ZrTa5C3Ge3 (P3m1)

ZrTa5C3Ge3 was built from SnSi5C3Ge3 (P3m1; itself made from SiGe by substitution) by replacing Sn by Pb, then replacing Si by Ta, then replacing Pb by Zr.

How was it computed?
VASP relaxed the cell in r2SCAN, with PBE PAW potentials (C, Ge_d, Zr_sv, Ta_pv), a 520 eV cutoff, Gaussian smearing of 0.1 eV. A copy was also relaxed with PBEsol (VASP) and the machine-learned potential MACE-MPA-0.

Computing times, on virtual CPUs of a shared Intel Xeon server
Method | k-points | One run
r2SCAN (VASP) | 11×11×1 | not given
r2SCAN (GPAW) | 11×11×1 | 2.6 min on 8 CPUs
PBEsol (VASP) | 11×11×1 | not given
MACE-MPA-0 | n/a | under 1 s on 1 CPU
One run is the wall time to compute the 12-atom cell from scratch, at fixed geometry with those k-points, plus any analysis of its bands, orbitals and charges, which differs between methods.

A machine-learned potential finds that this structure, once disturbed, distorts and gains at least 212 meV per atom. The formation energy's elemental references include diamond-cubic C. The density of states is a broadened average over interpolated bands, and can be 20% or more from the value at the Fermi level itself. The k-mesh alone can make changes of about 3% in the density of states, so its trend here is hardly resolved.

What does the calculation predict?
Method | Formation energy (eV/atom) | Volume per atom (Å³) | Density of states within 0.4 eV of E_F (states/eV per atom)
r2SCAN | 0.093 | 17.34 | 0.53
PBEsol | 0.144 | 16.92 | 0.59
MACE-MPA-0 | 0.070 | 17.44 | n/a

It has no band gap in r2SCAN, and the states at the Fermi level are mainly Ta d.

What is known of its stability?
At 0 K, MACE-MPA-0 finds it unstable, with imaginary vibration at the zone centre (down to 37i cm⁻¹). In r2SCAN it is unstable against its elements.

Where are the atoms?
The crystal is trigonal (P3m1). Its primitive cell in extended XYZ format, in Å:
12
Lattice="3.2263 0 0 -1.6131 2.794 0 0 0 23.0872" pbc="T T T"
C 1.613 0.931 22.933
C 1.613 0.931 7.404
C 0 0 19.981
Ta 0 0 6.617
Ta 1.613 0.931 1.867
Ta 1.613 0.931 9.423
Ta 0 0 22.081
Ta 1.613 0.931 19.171
Ge 0 0 3.975
Ge 0 0 11.576
Ge 1.613 0.931 16.523
Zr 0 0 14.286